Relaxed structures: Cu2CdSiSe4

In Cu2CdSiSe4, every Cu atom was replaced by Li, Ag or Au. Each began in the structure of Cu2CdSiSe4, and the atoms and the lattice relaxed within its symmetry.

Cu2CdSiSe4 (Pmn21), relaxed in r2SCAN (VASP):
{"group": "Pmn2_1", "cell": {"a": 8.025, "b": 6.808, "c": 6.574}, "sites": [["Cd", "2a", 0, 0.3486, 0.995], ["Cu", "4b", 0.2484, 0.1755, 0.5], ["Se", "2a", 0, 0.3524, 0.4001], ["Se", "2a", 0, 0.708, 0.8416], ["Se", "4b", 0.2274, 0.8427, 0.3648], ["Si", "2a", 0, 0.678, 0.4924]]}

Li2CdSiSe4 (Pmn21), relaxed in PBEsol (VASP):
{"group": "Pmn2_1", "cell": {"a": 7.992, "b": 7.114, "c": 6.658}, "sites": [["Cd", "2a", 0, 0.3556, 0.9921], ["Li", "4b", 0.2448, 0.1747, 0.4972], ["Se", "2a", 0, 0.3705, 0.3905], ["Se", "2a", 0, 0.6942, 0.8365], ["Se", "4b", 0.2282, 0.8348, 0.3757], ["Si", "2a", 0, 0.6751, 0.4939]]}

Ag2CdSiSe4 (Pmn21), relaxed in r2SCAN (VASP):
{"group": "Pmn2_1", "cell": {"a": 8.076, "b": 7.34, "c": 6.926}, "sites": [["Ag", "4b", 0.2407, 0.1802, 0.5105], ["Cd", "2a", 0, 0.3605, 0.9844], ["Se", "2a", 0, 0.3869, 0.3719], ["Se", "2a", 0, 0.6843, 0.8195], ["Se", "4b", 0.2289, 0.8344, 0.3861], ["Si", "2a", 0, 0.6762, 0.4897]]}

Ag2CdSiSe4 (Pmn21), relaxed in PBEsol (VASP):
{"group": "Pmn2_1", "cell": {"a": 8.057, "b": 7.221, "c": 6.855}, "sites": [["Ag", "4b", 0.2423, 0.1808, 0.5101], ["Cd", "2a", 0, 0.359, 0.9846], ["Se", "2a", 0, 0.3791, 0.3731], ["Se", "2a", 0, 0.6877, 0.8242], ["Se", "4b", 0.2301, 0.8365, 0.3836], ["Si", "2a", 0, 0.6753, 0.4895]]}

Au2CdSiSe4 (Pmn21), relaxed in PBEsol (VASP):
{"group": "Pmn2_1", "cell": {"a": 8.016, "b": 7.311, "c": 6.667}, "sites": [["Au", "4b", 0.2035, 0.2543, 0.5558], ["Cd", "2a", 0, 0.3537, 0.9017], ["Se", "2a", 0, 0.4131, 0.3337], ["Se", "2a", 0, 0.7068, 0.8351], ["Se", "4b", 0.2283, 0.8666, 0.3926], ["Si", "2a", 0, 0.6963, 0.4915]]}
